Relaxed structures: Rh6PbGe

In Rh6PbGe, every Rh atom was replaced by Ru or Ir. Each began in the structure of Rh6PbGe, and the atoms and the lattice relaxed within its symmetry.

Rh6PbGe (P-6m2), relaxed in PBE (GPAW):
{"group": "P-6m2", "cell": {"a": 5.642, "c": 4.462}, "sites": [["Ge", "1e", "2/3", "1/3", 0], ["Pb", "1d", "1/3", "2/3", 0.5], ["Rh", "3j", 0.1593, 0.3186, 0], ["Rh", "3k", 0.3347, 0.1673, 0.5]]}
